Relaxed structures: InSe

In InSe, one In atom in 12 (6-fold site) was replaced by Cd, Sn or Pb. All runs used one cell of 24 atoms, in which the atoms and the lattice relaxed.

InSe (Pmmn), relaxed in r2SCAN (our DFT code):
{"group": "Pmmn", "origin": 2, "cell": {"a": 4.113, "b": 14.782, "c": 5.538}, "sites": [["In", "2a", 0.25, 0.25, 0.2149], ["In", "4e", 0.25, 0.5451, 0.3301], ["Se", "2b", 0.25, 0.75, 0.4947], ["Se", "4e", 0.25, 0.1014, 0.9723]]}

InSe (Pmmn), relaxed in PBEsol (our DFT code):
{"group": "Pmmn", "origin": 2, "cell": {"a": 4.077, "b": 14.715, "c": 5.444}, "sites": [["In", "2a", 0.25, 0.25, 0.2131], ["In", "4e", 0.25, 0.5516, 0.3391], ["Se", "2b", 0.25, 0.75, 0.4848], ["Se", "4e", 0.25, 0.0991, 0.9788]]}

InSe (Pmmn), relaxed in r2SCAN+rVV10 (our DFT code):
{"group": "Pmmn", "origin": 2, "cell": {"a": 4.086, "b": 14.72, "c": 5.47}, "sites": [["In", "2a", 0.25, 0.25, 0.2188], ["In", "4e", 0.25, 0.5469, 0.3331], ["Se", "2b", 0.25, 0.75, 0.485], ["Se", "4e", 0.25, 0.1013, 0.9755]]}

InSe (Pmmn), relaxed in LDA (CP2K):
{"group": "Pmmn", "origin": 2, "cell": {"a": 4.057, "b": 14.579, "c": 5.394}, "sites": [["In", "2a", 0.25, 0.25, 0.218], ["In", "4e", 0.25, 0.5507, 0.3384], ["Se", "2b", 0.25, 0.75, 0.479], ["Se", "4e", 0.25, 0.0991, 0.9792]]}

Cd substituting for In (6-fold site) in InSe (Pmmn), 1 in 12, relaxed in r2SCAN (our DFT code):
24
Lattice="-4.0798 -0.0362 -5.5421 4.0798 -0.0362 -5.5421 0 -14.9534 -0.098" pbc="T T T"
Se 0.013 -12.781 -10.994
Se 0.021 -2.253 -10.898
Se -2.04 -14.921 -8.396
Se 2.04 -14.844 -8.393
Se 0.046 -7.682 -8.397
In 0.028 -10.473 -7.524
In 0.124 -4.262 -7.296
In 0.009 -14.956 -6.768
Se -2.04 -9.787 -5.851
Se -2.04 -5.387 -5.924
Se 2.04 -9.766 -5.775
Se -0.013 -12.744 -5.452
Se 2.04 -5.266 -5.538
Se -0.021 -2.217 -5.356
In -2.04 -7.579 -4.533
In 2.04 -7.572 -4.417
Cd -2.04 -3.5 -3.899
In 2.04 -12.014 -3.769
In -2.04 -12.045 -3.734
In 2.04 -2.938 -3.651
Se -0.046 -7.646 -2.855
In -0.028 -10.436 -1.982
In -0.124 -4.226 -1.754
In -0.009 -14.919 -1.226

Cd substituting for In (6-fold site) in InSe (Pmmn), 1 in 12, relaxed in PBEsol (our DFT code):
24
Lattice="-4.0581 -0.0198 -5.455 4.0581 -0.0198 -5.455 0 -14.767 -0.0533" pbc="T T T"
Se 0.005 -12.567 -10.807
Se 0.004 -2.23 -10.753
Se 0.054 -7.486 -8.14
In 0.037 -10.314 -7.354
In 0.142 -4.286 -7.255
In 0.016 -14.766 -6.649
Se -2.029 -5.314 -5.854
Se -2.029 -9.655 -5.68
Se 2.029 -9.634 -5.584
Se -0.005 -12.547 -5.352
Se 2.029 -5.168 -5.428
Se -0.004 -2.211 -5.298
In -2.029 -7.439 -4.383
In 2.029 -7.434 -4.255
Cd -2.029 -3.407 -3.892
In -2.029 -11.871 -3.636
In 2.029 -11.86 -3.632
In 2.029 -2.866 -3.557
Se 2.029 -14.713 -2.828
Se -2.029 -14.633 -2.843
Se -0.054 -7.466 -2.684
In -0.037 -10.294 -1.899
In -0.142 -4.266 -1.8
In -0.016 -14.746 -1.194

Cd substituting for In (6-fold site) in InSe (Pmmn), 1 in 12, relaxed in r2SCAN+rVV10 (our DFT code):
24
Lattice="-4.0574 -0.0196 -5.4784 4.0574 -0.0196 -5.4784 0 -14.8208 -0.053" pbc="T T T"
Se 0.006 -12.638 -10.856
Se 0.015 -2.205 -10.785
Se 0.05 -7.544 -8.194
In 0.029 -10.377 -7.381
In 0.114 -4.247 -7.236
In 0.015 -14.821 -6.697
Se -2.029 -5.325 -5.836
Se -2.029 -9.673 -5.714
Se 2.029 -9.652 -5.636
Se 2.029 -5.216 -5.475
Se -0.006 -12.619 -5.378
Se -0.015 -2.185 -5.307
In -2.029 -7.47 -4.4
In 2.029 -7.47 -4.275
Cd -2.029 -3.406 -3.843
In -2.029 -11.905 -3.67
In 2.029 -11.879 -3.684
In 2.029 -2.917 -3.609
Se -2.029 -14.7 -2.855
Se 2.029 -14.764 -2.842
Se -0.05 -7.524 -2.715
In -0.029 -10.358 -1.903
In -0.114 -4.228 -1.758
In -0.015 -14.801 -1.219

Cd substituting for In (6-fold site) in InSe (Pmmn), 1 in 12, relaxed in LDA (CP2K):
24
Lattice="-4.0387 -0.0095 -5.4027 4.0387 -0.0095 -5.4027 0 -14.6005 -0.0258" pbc="T T T"
Se 0.003 -12.408 -10.693
Se 0.005 -2.19 -10.652
Se 0.049 -7.364 -8.012
In 0.028 -10.202 -7.256
In 0.121 -4.245 -7.191
In 0.019 -14.599 -6.591
Se -2.019 -5.214 -5.749
Se -2.019 -9.534 -5.585
Se 2.019 -9.513 -5.511
Se 2.019 -5.107 -5.396
Se -0.003 -12.398 -5.29
Se -0.005 -2.18 -5.249
In -2.019 -7.33 -4.297
In 2.019 -7.332 -4.175
Cd -2.019 -3.289 -3.788
In -2.019 -11.727 -3.582
In 2.019 -11.703 -3.585
In 2.019 -2.854 -3.54
Se 2.019 -14.553 -2.808
Se -2.019 -14.502 -2.834
Se -0.049 -7.355 -2.609
In -0.028 -10.193 -1.853
In -0.121 -4.235 -1.788
In -0.019 -14.589 -1.188

Sn substituting for In (6-fold site) in InSe (Pmmn), 1 in 12, relaxed in r2SCAN (our DFT code):
24
Lattice="-4.139 0.0063 -5.5133 4.139 0.0063 -5.5133 0 -14.8721 0.0172" pbc="T T T"
Se 0.001 -12.633 -10.869
Se -0.014 -2.194 -10.924
Se -0.018 -7.483 -8.208
In -0.054 -4.585 -7.38
In 0.031 -10.456 -7.322
In -0.016 -14.839 -6.683
Se -2.07 -9.61 -5.673
Se 2.07 -5.204 -5.658
Se 2.07 -9.661 -5.6
Se -2.07 -5.188 -5.533
Se -0.001 -12.639 -5.356
Se 0.014 -2.2 -5.411
In -2.07 -7.437 -4.279
In 2.07 -7.423 -4.347
In -2.07 -11.737 -3.72
Sn -2.07 -2.809 -3.72
In 2.07 -11.902 -3.622
In 2.07 -3.001 -3.638
Se -2.07 -14.774 -2.772
Se 2.07 -0.035 -2.813
Se 0.018 -7.49 -2.695
In 0.054 -4.591 -1.866
In -0.031 -10.463 -1.809
In 0.016 -14.845 -1.17

Sn substituting for In (6-fold site) in InSe (Pmmn), 1 in 12, relaxed in PBEsol (our DFT code):
24
Lattice="-4.1066 0.0019 -5.4195 4.1066 0.0019 -5.4195 0 -14.7642 0.0053" pbc="T T T"
Se -0.019 -2.217 -10.768
Se -0.003 -12.529 -10.715
Se -0.017 -7.436 -8.014
In -0.042 -4.561 -7.284
In 0.03 -10.34 -7.235
In -0.012 -14.738 -6.595
Se -2.053 -9.566 -5.563
Se 2.053 -9.621 -5.486
Se 2.053 -5.143 -5.538
Se -2.053 -5.13 -5.435
Se 0.003 -12.531 -5.295
Se 0.019 -2.219 -5.349
In 2.053 -7.372 -4.265
In -2.053 -7.384 -4.201
In -2.053 -11.719 -3.631
Sn -2.053 -2.804 -3.623
In 2.053 -11.862 -3.536
In 2.053 -2.941 -3.548
Se -2.053 -14.66 -2.803
Se 2.053 -0.033 -2.826
Se 0.017 -7.438 -2.595
In 0.042 -4.563 -1.864
In -0.03 -10.342 -1.815
In 0.012 -14.74 -1.175

Sn substituting for In (6-fold site) in InSe (Pmmn), 1 in 12, relaxed in r2SCAN+rVV10 (our DFT code):
24
Lattice="-4.1103 0.0012 -5.4358 4.1103 0.0012 -5.4358 0 -14.8196 0.0033" pbc="T T T"
Se -0.012 -2.204 -10.789
Se 0.002 -12.601 -10.739
Se -0.022 -7.457 -8.05
In -0.051 -4.568 -7.296
In 0.022 -10.417 -7.242
In -0.015 -14.793 -6.624
Se -2.055 -9.585 -5.58
Se 2.055 -5.183 -5.575
Se 2.055 -9.631 -5.524
Se -2.055 -5.171 -5.451
Se 0.012 -2.206 -5.353
Se -0.002 -12.602 -5.303
In 2.055 -7.4 -4.278
In -2.055 -7.416 -4.203
In -2.055 -11.731 -3.651
In 2.055 -11.862 -3.575
In 2.055 -2.974 -3.578
Sn -2.055 -2.827 -3.641
Se -2.055 -14.729 -2.8
Se 2.055 -0.034 -2.825
Se 0.022 -7.458 -2.615
In 0.051 -4.569 -1.86
In -0.022 -10.418 -1.806
In 0.015 -14.795 -1.188

Sn substituting for In (6-fold site) in InSe (Pmmn), 1 in 12, relaxed in LDA (CP2K):
24
Lattice="-4.0791 0 -5.3664 4.0791 0 -5.3664 0 -14.6528 0" pbc="T T T"
Se -0.021 -2.211 -10.667
Se 0 -12.436 -10.613
Se -0.02 -7.38 -7.917
In 0.014 -10.269 -7.173
In -0.034 -4.517 -7.216
In -0.015 -14.628 -6.546
Se -2.04 -9.505 -5.494
Se 2.04 -9.548 -5.453
Se 2.04 -5.099 -5.479
Se -2.04 -5.101 -5.396
Se 0.021 -2.211 -5.301
Se 0 -12.436 -5.246
In 2.04 -7.321 -4.216
In -2.04 -7.333 -4.147
In -2.04 -11.65 -3.574
Sn -2.04 -2.809 -3.598
In 2.04 -11.747 -3.517
In 2.04 -2.915 -3.503
Se -2.04 -14.565 -2.799
Se 2.04 -0.012 -2.82
Se 0.02 -7.38 -2.55
In -0.014 -10.269 -1.807
In 0.034 -4.517 -1.849
In 0.015 -14.628 -1.179

Pb substituting for In (6-fold site) in InSe (Pmmn), 1 in 12, relaxed in r2SCAN (our DFT code):
24
Lattice="-4.1434 0 -5.5113 4.1434 0 -5.5113 0 -14.9936 0.0002" pbc="T T T"
Se 0.003 -12.732 -10.86
Se -0.009 -7.598 -8.231
In -0.084 -4.72 -7.388
In 0.055 -10.555 -7.321
In -0.012 -14.94 -6.672
Se -2.072 -9.697 -5.715
Se 2.072 -5.286 -5.665
Se 2.072 -9.764 -5.581
Se -2.072 -5.259 -5.536
Se 0.068 -2.218 -5.476
Se 4.075 -2.218 -5.476
Se -0.003 -12.732 -5.349
In 2.072 -7.506 -4.363
In -2.072 -7.52 -4.316
In -2.072 -11.797 -3.743
In 2.072 -3.03 -3.679
Pb -2.072 -2.705 -3.656
In 2.072 -12.051 -3.593
Se -2.072 -14.747 -2.763
Se 2.072 -0.027 -2.787
Se 0.009 -7.598 -2.72
In 0.084 -4.72 -1.876
In -0.055 -10.555 -1.81
In 0.012 -14.94 -1.16

Pb substituting for In (6-fold site) in InSe (Pmmn), 1 in 12, relaxed in PBEsol (our DFT code):
24
Lattice="-4.1106 -0.0039 -5.4112 4.1106 -0.0039 -5.4112 0 -14.8795 -0.0104" pbc="T T T"
Se -0.008 -12.628 -10.694
Se -0.008 -7.541 -8.025
In -0.078 -4.684 -7.281
In 0.067 -10.441 -7.225
In -0.007 -14.84 -6.578
Se -2.055 -9.633 -5.62
Se 2.055 -5.216 -5.546
Se 2.055 -9.723 -5.443
Se -2.055 -5.188 -5.416
Se 0.069 -2.241 -5.401
Se 4.042 -2.241 -5.401
Se 0.008 -12.624 -5.283
In 2.055 -7.446 -4.275
In -2.055 -7.459 -4.228
In -2.055 -11.741 -3.678
In 2.055 -2.976 -3.577
Pb -2.055 -2.707 -3.555
In 2.055 -12.011 -3.488
Se -2.055 -14.626 -2.793
Se 2.055 -0.059 -2.798
Se 0.008 -7.537 -2.614
In 0.078 -4.68 -1.87
In -0.067 -10.437 -1.814
In 0.007 -14.836 -1.167

Pb substituting for In (6-fold site) in InSe (Pmmn), 1 in 12, relaxed in r2SCAN+rVV10 (our DFT code):
24
Lattice="-4.1132 -0.0025 -5.4281 4.1132 -0.0025 -5.4281 0 -14.9484 -0.0068" pbc="T T T"
Se 0.001 -12.701 -10.716
Se -0.01 -7.574 -8.06
In -0.082 -4.704 -7.294
In 0.051 -10.516 -7.23
In -0.01 -14.903 -6.598
Se -2.057 -9.668 -5.623
Se 2.057 -5.264 -5.57
Se 2.057 -9.739 -5.484
Se -2.057 -5.235 -5.438
Se 0.067 -2.225 -5.413
Se 4.046 -2.225 -5.413
Se -0.001 -12.699 -5.288
In 2.057 -7.483 -4.284
In -2.057 -7.496 -4.235
In -2.057 -11.779 -3.678
In 2.057 -3.003 -3.605
Pb -2.057 -2.718 -3.568
In 2.057 -12.027 -3.53
Se -2.057 -14.697 -2.782
Se 2.057 -0.04 -2.797
Se 0.01 -7.572 -2.632
In 0.082 -4.701 -1.866
In -0.051 -10.514 -1.802
In 0.01 -14.9 -1.17

Pb substituting for In (6-fold site) in InSe (Pmmn), 1 in 12, relaxed in LDA (CP2K):
24
Lattice="-4.0812 -0.0044 -5.3628 4.0812 -0.0044 -5.3628 0 -14.7369 -0.0119" pbc="T T T"
Se -0.004 -12.509 -10.605
Se -0.013 -7.463 -7.929
In 0.04 -10.348 -7.17
In -0.067 -4.616 -7.213
In -0.009 -14.705 -6.537
Se -2.041 -9.551 -5.542
Se 2.041 -5.153 -5.486
Se 2.041 -9.624 -5.425
Se -2.041 -5.139 -5.377
Se 0.061 -2.229 -5.343
Se 4.02 -2.229 -5.343
Se 0.004 -12.505 -5.242
In -2.041 -7.387 -4.169
In 2.041 -7.376 -4.227
In -2.041 -11.654 -3.617
In 2.041 -11.856 -3.488
In 2.041 -2.94 -3.523
Pb -2.041 -2.715 -3.548
Se -2.041 -14.526 -2.793
Se 2.041 -0.034 -2.8
Se 0.013 -7.459 -2.567
In -0.04 -10.343 -1.807
In 0.067 -4.611 -1.85
In 0.009 -14.7 -1.174
